Relaxed structures: Hf3Mo2C2N3

In Hf3Mo2C2N3 at 5 GPa, every Hf atom was replaced by Ti or Zr. Each began in the structure of Hf3Mo2C2N3, and the atoms and the lattice relaxed at 5 GPa within its symmetry.

Hf3Mo2C2N3 (R3m), at 5 GPa, relaxed in BEEF-vdW (VASP):
{"group": "R3m", "cell": {"a": 3.219, "c": 37.916}, "sites": [["C", "3a", 0, 0, 0.098], ["C", "3a", 0, 0, 0.8982], ["Hf", "3a", 0, 0, 0.0028], ["Hf", "3a", 0, 0, 0.1985], ["Hf", "3a", 0, 0, 0.5996], ["Mo", "3a", 0, 0, 0.4087], ["Mo", "3a", 0, 0, 0.7953], ["N", "3a", 0, 0, 0.303], ["N", "3a", 0, 0, 0.4959], ["N", "3a", 0, 0, 0.7]]}

Hf3Mo2C2N3 (R3m), at 5 GPa, relaxed in r2SCAN+SOC (our DFT code):
{"group": "R3m", "cell": {"a": 3.21, "c": 37.767}, "sites": [["C", "3a", 0, 0, 0.1018], ["C", "3a", 0, 0, 0.9021], ["Hf", "3a", 0, 0, 0.4004], ["Hf", "3a", 0, 0, 0.8016], ["Hf", "3a", 0, 0, 0.9971], ["Mo", "3a", 0, 0, 0.2049], ["Mo", "3a", 0, 0, 0.591], ["N", "3a", 0, 0, 0.2999], ["N", "3a", 0, 0, 0.5041], ["N", "3a", 0, 0, 0.6969]]}

Ti3Mo2C2N3 (R3m), at 5 GPa, relaxed in r2SCAN (our DFT code):
{"group": "R3m", "cell": {"a": 3.001, "c": 37.481}, "sites": [["C", "3a", 0, 0, 0.0993], ["C", "3a", 0, 0, 0.9008], ["Mo", "3a", 0, 0, 0.1992], ["Mo", "3a", 0, 0, 0.6013], ["N", "3a", 0, 0, 0.3034], ["N", "3a", 0, 0, 0.4981], ["N", "3a", 0, 0, 0.6994], ["Ti", "3a", 0, 0, 0.0009], ["Ti", "3a", 0, 0, 0.3997], ["Ti", "3a", 0, 0, 0.7979]]}

Ti3Mo2C2N3 (R3m), at 5 GPa, relaxed in PBEsol (our DFT code):
{"group": "R3m", "cell": {"a": 2.98, "c": 37.232}, "sites": [["C", "3a", 0, 0, 0.0993], ["C", "3a", 0, 0, 0.9007], ["Mo", "3a", 0, 0, 0.1989], ["Mo", "3a", 0, 0, 0.6016], ["N", "3a", 0, 0, 0.3032], ["N", "3a", 0, 0, 0.498], ["N", "3a", 0, 0, 0.6995], ["Ti", "3a", 0, 0, 0.0011], ["Ti", "3a", 0, 0, 0.3996], ["Ti", "3a", 0, 0, 0.798]]}

Ti3Mo2C2N3 (R3m), at 5 GPa, relaxed in BEEF-vdW (VASP):
{"group": "R3m", "cell": {"a": 3.012, "c": 37.644}, "sites": [["C", "3a", 0, 0, 0.0993], ["C", "3a", 0, 0, 0.9007], ["Mo", "3a", 0, 0, 0.1993], ["Mo", "3a", 0, 0, 0.6012], ["N", "3a", 0, 0, 0.3033], ["N", "3a", 0, 0, 0.498], ["N", "3a", 0, 0, 0.6995], ["Ti", "3a", 0, 0, 0.0011], ["Ti", "3a", 0, 0, 0.3998], ["Ti", "3a", 0, 0, 0.7978]]}

Ti3Mo2C2N3 (R3m), at 5 GPa, relaxed in r2SCAN+SOC (our DFT code):
{"group": "R3m", "cell": {"a": 3.001, "c": 37.478}, "sites": [["C", "3a", 0, 0, 0.0993], ["C", "3a", 0, 0, 0.9008], ["Mo", "3a", 0, 0, 0.1992], ["Mo", "3a", 0, 0, 0.6013], ["N", "3a", 0, 0, 0.3034], ["N", "3a", 0, 0, 0.4981], ["N", "3a", 0, 0, 0.6994], ["Ti", "3a", 0, 0, 0.0009], ["Ti", "3a", 0, 0, 0.3998], ["Ti", "3a", 0, 0, 0.7979]]}

Ti3Mo2C2N3 (R3m), at 5 GPa, relaxed in HSE06 (our DFT code):
{"group": "R3m", "cell": {"a": 2.978, "c": 37.288}, "sites": [["C", "3a", 0, 0, 0.0991], ["C", "3a", 0, 0, 0.9007], ["Mo", "3a", 0, 0, 0.3982], ["Mo", "3a", 0, 0, 0.801], ["N", "3a", 0, 0, 0.3006], ["N", "3a", 0, 0, 0.5022], ["N", "3a", 0, 0, 0.6963], ["Ti", "3a", 0, 0, 0.2019], ["Ti", "3a", 0, 0, 0.6002], ["Ti", "3a", 0, 0, 0.9997]]}

Zr3Mo2C2N3 (R3m), at 5 GPa, relaxed in r2SCAN (our DFT code) (doubtful):
{"group": "R3m", "cell": {"a": 3.233, "c": 37.985}, "sites": [["C", "3a", 0, 0, 0.1023], ["C", "3a", 0, 0, 0.902], ["Mo", "3a", 0, 0, 0.2056], ["Mo", "3a", 0, 0, 0.5915], ["N", "3a", 0, 0, 0.2981], ["N", "3a", 0, 0, 0.5055], ["N", "3a", 0, 0, 0.6962], ["Zr", "3a", 0, 0, 0.3999], ["Zr", "3a", 0, 0, 0.8024], ["Zr", "3a", 0, 0, 0.9965]]}

Zr3Mo2C2N3 (R3m), at 5 GPa, relaxed in PBEsol (our DFT code) (doubtful: this method may have relaxed the cell to another structure than the given one):
{"group": "R3m", "cell": {"a": 3.193, "c": 37.701}, "sites": [["C", "3a", 0, 0, 0.1021], ["C", "3a", 0, 0, 0.9007], ["Mo", "3a", 0, 0, 0.2053], ["Mo", "3a", 0, 0, 0.5948], ["N", "3a", 0, 0, 0.2957], ["N", "3a", 0, 0, 0.5058], ["N", "3a", 0, 0, 0.6965], ["Zr", "3a", 0, 0, 0.3997], ["Zr", "3a", 0, 0, 0.803], ["Zr", "3a", 0, 0, 0.9964]]}

Zr3Mo2C2N3 (R3m), at 5 GPa, relaxed in BEEF-vdW (VASP):
{"group": "R3m", "cell": {"a": 3.239, "c": 38.148}, "sites": [["C", "3a", 0, 0, 0.1022], ["C", "3a", 0, 0, 0.9018], ["Mo", "3a", 0, 0, 0.2054], ["Mo", "3a", 0, 0, 0.5919], ["N", "3a", 0, 0, 0.298], ["N", "3a", 0, 0, 0.5055], ["N", "3a", 0, 0, 0.6963], ["Zr", "3a", 0, 0, 0.4], ["Zr", "3a", 0, 0, 0.8022], ["Zr", "3a", 0, 0, 0.9967]]}

Zr3Mo2C2N3 (R3m), at 5 GPa, relaxed in r2SCAN+SOC (our DFT code):
{"group": "R3m", "cell": {"a": 3.233, "c": 37.983}, "sites": [["C", "3a", 0, 0, 0.1023], ["C", "3a", 0, 0, 0.902], ["Mo", "3a", 0, 0, 0.2056], ["Mo", "3a", 0, 0, 0.5915], ["N", "3a", 0, 0, 0.2981], ["N", "3a", 0, 0, 0.5055], ["N", "3a", 0, 0, 0.6962], ["Zr", "3a", 0, 0, 0.3999], ["Zr", "3a", 0, 0, 0.8024], ["Zr", "3a", 0, 0, 0.9965]]}

Zr3Mo2C2N3 (R3m), at 5 GPa, relaxed in HSE06 (our DFT code):
{"group": "R3m", "cell": {"a": 3.218, "c": 37.76}, "sites": [["C", "3a", 0, 0, 0.1024], ["C", "3a", 0, 0, 0.9024], ["Mo", "3a", 0, 0, 0.2054], ["Mo", "3a", 0, 0, 0.591], ["N", "3a", 0, 0, 0.2983], ["N", "3a", 0, 0, 0.5055], ["N", "3a", 0, 0, 0.6961], ["Zr", "3a", 0, 0, 0.4], ["Zr", "3a", 0, 0, 0.8026], ["Zr", "3a", 0, 0, 0.9964]]}
